Crystal record: Mo2B3 (Imm2)

This crystal was derived from W2B3 (Imm2) by replacing W by Mo.

How was it computed?
Our DFT code relaxed the cell in r2SCAN, with our DFT code's soft PAW datasets, plane waves to 500 eV, Gaussian smearing of 0.1 eV. A copy was also relaxed with the hybrid HSE06 (our DFT code).

Computing times, on virtual CPUs of a shared AMD EPYC server
Method | k-points | One run
r2SCAN (our DFT code) | 13×13×13 | 82 s on 1 CPU
r2SCAN-L (VASP) | 13×13×13 | not given
MS2 (VASP) | 13×13×13 | not given
HSE06 (our DFT code) | 11×11×11 | 51 s on 6 CPUs
PBEsol+DMFT (w2dynamics) | 14×14×14 | not given
One run is the wall time to compute the 5-atom cell from scratch, at fixed geometry with those k-points, plus any analysis of its bands, orbitals and charges, which differs between methods. DMFT's k-points and times are for primitive cells, which can have fewer atoms, and one run covers its bands and all the iterations of its loop.

The plasma energy is the unscreened one, from the bands' slopes on the Fermi surface, which was sampled on a fine grid of its own, and not on the k-mesh. It is not the plasmon's energy, which is shifted by transitions between bands. Among metals that have been measured, Drude fits to optical data mostly come within 10% of such values for simple and noble metals. They are up to about 40% lower for transition metals and their compounds, and lower still for strongly correlated ones. The mean over directions is a root mean square. The resistivity is only the part that phonons cause in a perfect, ordered crystal, by the Boltzmann equation with harmonic phonons and no thermal expansion. In tests, half of 74 compounds measured 1.1 to 2 times r2SCAN's value, or 1.2 to 2.1 times PBEsol's, in part from their defects. A quarter measured more, carbides often several times as much, and a few about a third less than was computed. The mean over directions is the inverse of the mean conductivity, and is near a polycrystal's value. HSE06 tends to make a metal's bands too wide and its moments too large, so a GGA is often nearer to measurement.

What does the calculation predict?
Property | r2SCAN | HSE06
Formation energy (eV/atom) | −0.391 | −0.413
Volume per atom (Å³) | 9.68 | 9.52
Resistivity from phonons at 300 K (mean over directions), in μΩ cm | 18.2 | n/a
Drude plasma energy (mean over directions), in eV | 5.09 | n/a

It has no band gap in r2SCAN, and the states at the Fermi level are mainly Mo d. It has none in HSE06 either. Dynamical mean-field theory (PBEsol+DMFT in w2dynamics; U = 3.2 eV and J = 0.53 eV on Mo d) describes the paramagnet at 600 K. Such results depend on U and J. The paramagnet is a Fermi liquid. It has a mass enhancement of 1.1 and no large unscreened d moment.

What is known of its stability?
At 0 K, r2SCAN finds no imaginary vibration in a supercell of 320 atoms.

Where are the atoms?
The crystal is orthorhombic (Imm2). Its primitive cell in POSCAR format:
Mo2B3
1.0
-3.0324 0 0
0 3.0833 0
1.5162 -1.5416 -5.1774
B Mo
3 2
Direct
0.5879 0.5879 0.1759
0.4161 0.4161 0.8322
0.1787 0.6787 0.3574
0.0012 0.0012 0.0024
0.7549 0.2549 0.5098